Eu4Pd5P5 (Cmcm)

The starting structure is that of Ca4Pd5P5 (Cmcm), with Ca replaced by Eu.

VASP relaxed the atoms and the lattice in PBE+U, with PBE PAW potentials (P, Pd, Eu), a 520 eV cutoff, Gaussian smearing of 0.1 eV, U = 6 eV on Eu f and 6×3×6 k-points along the computed cell's own vectors. The spins are collinear and spin–orbit coupling is left out, so no moment has an orbital part. An atom's moment is the part within a sphere round it, so the atoms' moments needn't add up to the cell's. In a test, a search of spin orders like the one below ended with antiparallel spins for three in four known antiferromagnets, and with parallel ones for seven in eight ferromagnets.

Computing times, on virtual CPUs of a shared Intel Xeon server
Method | k-points | Work | Runs | Total CPU time
PBE+U (VASP) | 6×3×6 | 1 cell of 28 atoms, relaxed | 5 | 120 h
A total includes any relaxation, mostly from another method's geometry, and further runs for band edges, spin states, other properties or references, whose cells and meshes can differ.

The PBE+U formation energy is against the pure elements, each relaxed by the same method, and has no fitted corrections. In a test on known compounds, such values lay typically 0.05 eV per atom from measured enthalpies, and over 0.18 in one case of ten. It doesn't show whether the crystal is stable against other compounds.

The crystal is orthorhombic, Cmcm (No. 63), with a = 4.185 Å, b = 31.554 Å, c = 8.554 Å. These and the sites are of the conventional cell, and the computed one has 28 atoms.

Element | Site | Position | Spin moment in PBE+U (μB)
P | 4c | 0, 0.2709, 1/4 | −0.03
P | 4c | 0, 0.0430, 1/4 | −0.02
P | 4c | 0, 0.0440, 3/4 | −0.02
P | 4c | 0, 0.3427, 1/4 | −0.03
P | 4c | 0, 0.6561, 1/4 | −0.04
Pd | 4c | 0, 0.7335, 1/4 | −0.03
Pd | 4a | 0, 0, 0 | −0.01
Pd | 4c | 0, 0.1202, 3/4 | −0.02
Pd | 4c | 0, 0.1187, 1/4 | −0.03
Pd | 4c | 0, 1/2, 1/4 | −0.01
Eu | 8f | 0, 0.1938, 0.0050 | 6.70
Eu | 8f | 0, 0.5793, 0.0004 | 6.70

Net spin moment of the 28-atom cell: PBE+U gives 55.87 μB
Formation energy: PBE+U gives −0.983 eV/atom
Volume: PBE+U gives 20.17 Å³ per atom

In PBE+U the state given has parallel spins, and no gap or one of under 0.1 eV. Its spins started with sizes of 7 μB on Eu. The crystal was first relaxed from a start with parallel spins, and one other pattern of signs was then tried at that geometry. The first state is the one given. The other had antiparallel spins that don't cancel, with a net moment of 41.91 μB for this cell, and lay within 1 meV per atom of Eu of it, above or below. So small a difference leaves the true order open. The relaxation kept the symmetry of the atoms and their starting spins. Any distortions of under 0.02 Å were then averaged out.